Crystal record: Hg4Sn4PNAs6 (P1)

This crystal was built from Zn2Sn2PAs3 (C2) by replacing 50% of the P by N in an ordered pattern, then replacing Zn by Hg.

How was it computed?
PBEsol: plane-wave DFT (VASP), gave the structure
HSE06: hybrid DFT (VASP), at the PBEsol geometry
SevenNet-0+D3(BJ): machine-learned potential, relaxed for itself

Computing times, on virtual CPUs of a shared AMD EPYC server
Method | k-points | One run
PBEsol (VASP) | 4×4×3 | 3.3 min on 8 CPUs
r2SCAN (VASP) | 4×4×3 | 11 min on 16 CPUs
HSE06 (VASP) | 2×2×2 | 5.1 min on 16 CPUs
SevenNet-0+D3(BJ) | n/a | 1.2 s on 1 CPU
One run is the wall time to compute the 16-atom cell from scratch, at fixed geometry with those k-points, plus any analysis of its bands, orbitals and charges, which differs between methods.

Spin-orbit coupling is left out of the properties listed below, though the crystal holds Hg. The formation energy's elemental references include orthorhombic P. A review of the runs doubts the band gap from HSE06 (VASP), as the k-points may have missed a band edge, or a crossing of bands.

Where are the atoms?
The crystal is triclinic (P1). Its primitive cell in POSCAR format:
Hg4Sn4PNAs6
1.0
6.4556 -3.0027 -0.0457
3.8619 3.0146 5.3272
-2.5946 -5.9957 5.3483
N P Hg As Sn
1 1 4 6 4
Direct
0.6092 0.4001 0.1082
0.1267 0.87 0.6253
0.7542 0.475 0.3414
0.257 0.975 0.8706
0.2393 0.5056 0.6358
0.7196 0.0704 0.1398
0.6307 0.3748 0.6291
0.1171 0.8638 0.1311
0.6376 0.8717 0.8961
0.1385 0.3644 0.3752
0.133 0.3562 0.8901
0.6408 0.8634 0.3722
0.7452 0.488 0.9056
0.2579 0.9869 0.3776
0.2937 0.4863 0.1263
0.7559 0.9919 0.632

What is known of its stability?
At 0 K, SevenNet-0+D3(BJ) finds no imaginary vibration in a supercell of 32 atoms. In PBEsol it is unstable against its elements.

What does the calculation predict?
Property | PBEsol | HSE06 | SevenNet-0+D3(BJ)
Band gap (eV) | 0.00 | 0.17 | n/a
Formation energy (eV/atom) | 0.098 | n/a | 0.116
Volume per atom (Å³) | 25.91 | n/a | 26.08
Bulk modulus (GPa) | n/a | n/a | 48

It has no band gap in PBEsol.